Relaxed structures: Y3ZnGa2

The Zn and Ga atoms of Y3ZnGa2 were arranged in different patterns on the sites that they share. All patterns used one cell of 12 atoms with 6 of these sites, and the atoms and the lattice relaxed.

Y3ZnGa2 (P4/mmm), relaxed in PBEsol (GPAW):
{"group": "P4/mmm", "cell": {"a": 3.503, "c": 10.669}, "sites": [["Ga", "2h", 0.5, 0.5, 0.1712], ["Y", "1a", 0, 0, 0], ["Y", "2g", 0, 0, 0.3359], ["Zn", "1d", 0.5, 0.5, 0.5]]}

Y3ZnGa2 (I4/mmm), I4/mmm order with 67% unlike pairs, relaxed in PBEsol (GPAW):
{"group": "I4/mmm", "cell": {"a": 4.972, "c": 21.167}, "sites": [["Ga", "2a", 0, 0, 0], ["Ga", "2b", 0, 0, 0.5], ["Ga", "4e", 0, 0, 0.1684], ["Y", "4d", 0, 0.5, 0.25], ["Y", "8g", 0, 0.5, 0.0841], ["Zn", "4e", 0, 0, 0.3322]]}

Y3ZnGa2 (I4/mmm), I4/mmm order with 56% unlike pairs, relaxed in r2SCAN (VASP):
{"group": "I4/mmm", "cell": {"a": 5.035, "c": 21.401}, "sites": [["Ga", "4e", 0, 0, 0.0827], ["Ga", "4e", 0, 0, 0.2513], ["Y", "4c", 0, 0.5, 0], ["Y", "8g", 0, 0.5, 0.1662], ["Zn", "4e", 0, 0, 0.4189]]}

Y3ZnGa2 (I4/mmm), I4/mmm order with 56% unlike pairs, relaxed in PBEsol (GPAW):
{"group": "I4/mmm", "cell": {"a": 4.978, "c": 21.134}, "sites": [["Ga", "4e", 0, 0, 0.0826], ["Ga", "4e", 0, 0, 0.2511], ["Y", "4c", 0, 0.5, 0], ["Y", "8g", 0, 0.5, 0.166], ["Zn", "4e", 0, 0, 0.4181]]}
